Tetragonal CaAg2GeSi from first principles

The starting structure is a calculated one from the Open Quantum Materials Database.

Method
The geometry is from r2SCAN (our DFT code, 500 eV cutoff) under symmetry constraints. Values from PBEsol (our DFT code) follow a separate relaxation.

Computing times, on virtual CPUs of a shared AMD EPYC server
Method | k-points | One run
r2SCAN (our DFT code) | 9×9×9 | 67 s on 1 CPU
PBEsol (our DFT code) | 9×9×9 | 31 s on 1 CPU
r2SCAN+D3(BJ)-ATM (our DFT code) | 9×9×9 | 33 s on 1 CPU
OFR2 (VASP) | 9×9×9 | not given
HSE06 (our DFT code) | 7×7×7 | 68 s on 4 CPUs
HSE12+SOC (our DFT code) | 7×7×7 | 2.7 min on 12 CPUs
One run is the wall time to compute the 5-atom cell from scratch, at fixed geometry with those k-points, plus any analysis of its bands, orbitals and charges, which differs between methods.

The plasma energy is the unscreened one, from the bands' slopes on the Fermi surface, which was sampled on a fine grid of its own, and not on the k-mesh. It is not the plasmon's energy, which is shifted by transitions between bands. Among metals that have been measured, Drude fits to optical data mostly come within 10% of such values for simple and noble metals. They are up to about 40% lower for transition metals and their compounds, and lower still for strongly correlated ones. The mean over directions is a root mean square. The resistivity is only the part that phonons cause in a perfect, ordered crystal, by the Boltzmann equation with harmonic phonons and no thermal expansion. In tests, half of 74 compounds measured 1.1 to 2 times r2SCAN's value, or 1.2 to 2.1 times PBEsol's, in part from their defects. A quarter measured more, carbides often several times as much, and a few about a third less than was computed. The mean over directions is the inverse of the mean conductivity, and is near a polycrystal's value.

Properties
Property | r2SCAN | PBEsol
Formation energy (eV/atom) | −0.310 | −0.350
Volume per atom (Å³) | 19.68 | 19.15
Resistivity from phonons at 300 K (mean over directions), in μΩ cm | 10.2 | 9.5
Drude plasma energy (mean over directions), in eV | 5.45 | 5.50

It has no band gap in r2SCAN. It has none in HSE06 or HSE12+SOC either. BLYP in the program VASP disagrees on the volume per atom, giving 21.56 Å³.

Stability
At 0 K, r2SCAN finds no imaginary vibration in a supercell of 135 atoms.

Structure
The crystal is tetragonal (I4mm). Its primitive cell in fractional coordinates:
a, b, c = 4.282, 4.282, 6.162 Å; α, β, γ = 110.33°, 69.67°, 90°
Si 0.6114 0.3886 0.7773
Ca 0.9995 0.0005 0.001
Ge 0.394 0.606 0.212
Ag 0.7449 0.7551 0.5102
Ag 0.2449 0.2551 0.5102